Orthorhombic CdZn3O4 from first principles

The starting structure is that of ZnO (P4_2/mnm), with 1/4 of the Zn replaced by Cd in one ordered arrangement.

How was it computed?
The geometry is from PBEsol (VASP, 520 eV cutoff) under symmetry constraints. Single-point runs followed with G0W0@PBE (VASP) and r2SCAN (Quantum ESPRESSO). Values from the machine-learned potential MACE-MPA-0 follow a separate relaxation.

Computing times, on virtual CPUs of a shared server
Method | k-points | One run
PBEsol (VASP) | 7×4×4 | not given
r2SCAN (Quantum ESPRESSO) | 7×4×4 | 6.2 min on 4 CPUs
PBE0 (Quantum ESPRESSO) | 4×2×2 | 9.2 min on 8 CPUs
G0W0@PBE (VASP) | 3×2×2 | not given
MACE-MPA-0 | n/a | under 1 s on 1 CPU
One run is the wall time to compute the 8-atom cell from scratch, at fixed geometry with those k-points, plus any analysis of its bands, orbitals and charges, which differs between methods.

The G0W0@PBE gap is rough, as its k-mesh is coarse.

Where are the atoms?
The crystal is orthorhombic (Amm2). Its primitive cell in POSCAR format:
CdZn3O4
1.0
3.3052 0 0
0 3.9315 4.1424
0 -3.9315 4.1424
O Zn Cd
4 3 1
Direct
0.5 0.8299 0.2052
0.5 0.2052 0.8299
0 0.6569 0.6569
0 0.316 0.316
0.5 0.1859 0.1859
0 0.6752 0.3129
0 0.3129 0.6752
0.5 0.8181 0.8181

Zn has 4 O at 1.96 to 2.05 Å; Cd has 4 O at 2.12 to 2.22 Å.

What is known of its stability?
At 0 K, PBEsol finds no imaginary vibration at the zone centre.

What does the calculation predict?
Property | Method and value
Band gap (eV) | PBEsol gives 0.27, G0W0@PBE gives 1.07, r2SCAN gives 0.74
Formation energy (eV/atom) | PBEsol gives −1.318, MACE-MPA-0 gives −1.418
Volume per atom (Å³) | PBEsol gives 13.46, MACE-MPA-0 gives 14.16
Bulk modulus (GPa) | PBEsol gives 119, MACE-MPA-0 gives 104
Shear modulus (GPa) | PBEsol gives 27, MACE-MPA-0 gives 27
Debye temperature from elasticity (K) | PBEsol gives 305, MACE-MPA-0 gives 308

The PBEsol gap is so narrow that the bands may be crossed or inverted. The hybrid PBE0 in the program Quantum ESPRESSO disagrees on the band gap, giving 2.55 eV.